Relaxed structures: CaCuBi

Superlattices of CaCuBi and CaCuSb were built with (001) interfaces. Each has n planes of Bi and then n of Sb, and n was varied. Each stands free: its atoms and lattice relaxed, so the two kinds of layer share one in-plane lattice. The two pure crystals are given unstrained, in the same structure.

CaCuBi (F-43m), relaxed in r2SCAN (our DFT code):
{"group": "F-43m", "cell": {"a": 6.642}, "sites": [["Bi", "4b", 0, 0, 0.5], ["Ca", "4a", 0, 0, 0], ["Cu", "4c", 0.25, 0.25, 0.25]]}

CaCuBi (F-43m), relaxed in r2SCAN+D4 (VASP):
{"group": "F-43m", "cell": {"a": 6.622}, "sites": [["Bi", "4b", 0, 0, 0.5], ["Ca", "4a", 0, 0, 0], ["Cu", "4c", 0.25, 0.25, 0.25]]}

CaCuBi (F-43m), relaxed in r2SCAN-L (VASP):
{"group": "F-43m", "cell": {"a": 6.66}, "sites": [["Bi", "4b", 0, 0, 0.5], ["Ca", "4a", 0, 0, 0], ["Cu", "4c", 0.25, 0.25, 0.25]]}

Ca2Cu2BiSb (P-4m2), 1 + 1 superlattice, relaxed in PBEsol (our DFT code):
{"group": "P-4m2", "cell": {"a": 4.598, "c": 6.503}, "sites": [["Bi", "1d", 0, 0, 0.5], ["Ca", "1a", 0, 0, 0], ["Ca", "1c", 0.5, 0.5, 0.5], ["Cu", "2g", 0, 0.5, 0.7589], ["Sb", "1b", 0.5, 0.5, 0]]}

Ca2Cu2BiSb (P-4m2), 1 + 1 superlattice, relaxed in r2SCAN+D4 (VASP):
{"group": "P-4m2", "cell": {"a": 4.632, "c": 6.552}, "sites": [["Bi", "1d", 0, 0, 0.5], ["Ca", "1a", 0, 0, 0], ["Ca", "1c", 0.5, 0.5, 0.5], ["Cu", "2g", 0, 0.5, 0.7586], ["Sb", "1b", 0.5, 0.5, 0]]}

Ca2Cu2BiSb (P-4m2), 1 + 1 superlattice, relaxed in r2SCAN-L (VASP):
{"group": "P-4m2", "cell": {"a": 4.658, "c": 6.589}, "sites": [["Bi", "1d", 0, 0, 0.5], ["Ca", "1a", 0, 0, 0], ["Ca", "1c", 0.5, 0.5, 0.5], ["Cu", "2g", 0, 0.5, 0.7587], ["Sb", "1b", 0.5, 0.5, 0]]}

Ca2Cu2BiSb (P-4m2), 2 + 2 superlattice, relaxed in r2SCAN (our DFT code):
{"group": "P-4m2", "cell": {"a": 4.645, "c": 13.138}, "sites": [["Bi", "2g", 0, 0.5, 0.3738], ["Ca", "2g", 0, 0.5, 0.1222], ["Ca", "2g", 0, 0.5, 0.6279], ["Cu", "1a", 0, 0, 0], ["Cu", "1d", 0, 0, 0.5], ["Cu", "2f", 0.5, 0.5, 0.2435], ["Sb", "2g", 0, 0.5, 0.8762]]}

Ca2Cu2BiSb (P-4m2), 2 + 2 superlattice, relaxed in PBEsol (our DFT code):
{"group": "P-4m2", "cell": {"a": 4.598, "c": 13.006}, "sites": [["Bi", "2g", 0, 0.5, 0.3737], ["Ca", "2g", 0, 0.5, 0.122], ["Ca", "2g", 0, 0.5, 0.6281], ["Cu", "1a", 0, 0, 0], ["Cu", "1d", 0, 0, 0.5], ["Cu", "2f", 0.5, 0.5, 0.2434], ["Sb", "2g", 0, 0.5, 0.8762]]}

Ca2Cu2BiSb (P-4m2), 2 + 2 superlattice, relaxed in r2SCAN-L (VASP):
{"group": "P-4m2", "cell": {"a": 4.659, "c": 13.181}, "sites": [["Bi", "2g", 0, 0.5, 0.3736], ["Ca", "2g", 0, 0.5, 0.1218], ["Ca", "2g", 0, 0.5, 0.6283], ["Cu", "1a", 0, 0, 0], ["Cu", "1d", 0, 0, 0.5], ["Cu", "2f", 0.5, 0.5, 0.2434], ["Sb", "2g", 0, 0.5, 0.8763]]}

CaCuSb (F-43m), relaxed in r2SCAN (our DFT code):
{"group": "F-43m", "cell": {"a": 6.501}, "sites": [["Ca", "4a", 0, 0, 0], ["Cu", "4c", 0.25, 0.25, 0.25], ["Sb", "4b", 0, 0, 0.5]]}

CaCuSb (F-43m), relaxed in PBEsol (our DFT code):
{"group": "F-43m", "cell": {"a": 6.432}, "sites": [["Ca", "4a", 0, 0, 0], ["Cu", "4c", 0.25, 0.25, 0.25], ["Sb", "4b", 0, 0, 0.5]]}

CaCuSb (F-43m), relaxed in r2SCAN+D4 (VASP):
{"group": "F-43m", "cell": {"a": 6.485}, "sites": [["Ca", "4a", 0, 0, 0], ["Cu", "4c", 0.25, 0.25, 0.25], ["Sb", "4b", 0, 0, 0.5]]}

CaCuSb (F-43m), relaxed in r2SCAN-L (VASP):
{"group": "F-43m", "cell": {"a": 6.512}, "sites": [["Ca", "4a", 0, 0, 0], ["Cu", "4c", 0.25, 0.25, 0.25], ["Sb", "4b", 0, 0, 0.5]]}
